Crystal record: Zr4Ti2Ge3 (Amm2)

Zr4Ti2Ge3 was built from Zr2Ge (P-62m) by replacing 33.3% of the Zr by Ti in an ordered pattern.

The geometry is from r2SCAN (VASP, 500 eV cutoff) under symmetry constraints. Single-point runs followed with OFR2 (VASP). Values from PBEsol (Quantum ESPRESSO) and the machine-learned potential SevenNet-l3i5 follow a separate relaxation.

Computing times, on virtual CPUs of a shared Intel Xeon server
Method | k-points | One run
r2SCAN (VASP) | 5×5×8 | not given
r2SCAN (GPAW) | 5×5×8 | 2.8 min on 8 CPUs
PBEsol (Quantum ESPRESSO) | 5×5×8 | not given
OFR2 (VASP) | 5×5×8 | not given
SevenNet-l3i5 | n/a | under 1 s on 1 CPU
One run is the wall time to compute the 9-atom cell from scratch, at fixed geometry with those k-points, plus any analysis of its bands, orbitals and charges, which differs between methods.

OFR2 is an orbital-free form of r2SCAN, made for metals, which takes the density's Laplacian in place of the kinetic energy density. The density of states is a broadened average over interpolated bands, and can be 20% or more from the value at the Fermi level itself.

Method | Formation energy (eV/atom) | Volume per atom (Å³) | Bulk modulus (GPa) | Density of states within 0.4 eV of E_F (states/eV per atom)
r2SCAN | −0.636 | 19.27 | n/a | 0.67
PBEsol | −0.633 | 18.73 | n/a | 0.78
SevenNet-l3i5 | −0.587 | 19.35 | 115 | n/a
OFR2 | n/a | n/a | n/a | 0.74

It has no band gap in r2SCAN, and the states at the Fermi level are mainly Zr d and Ti d.

At 0 K, SevenNet-l3i5 finds no imaginary vibration in a supercell of 18 atoms. Its r2SCAN energy of mixing from Zr2Ge and Ti2Ge in the P-62m structure is +116 meV/atom.

The crystal is orthorhombic (Amm2). Its primitive cell in extended XYZ format, in Å:
9
Lattice="7.3467 0.0161 0 -3.6594 6.3705 0 0 0 3.7015" pbc="T T T"
Ge 3.687 6.385 0
Ge -0.005 4.257 1.851
Ge 3.689 2.124 1.851
Ti 2.955 0.012 0
Ti -1.467 2.565 0
Zr 2.2 3.811 0
Zr 5.406 0.038 1.851
Zr 0.954 1.653 1.851
Zr -2.67 4.701 1.851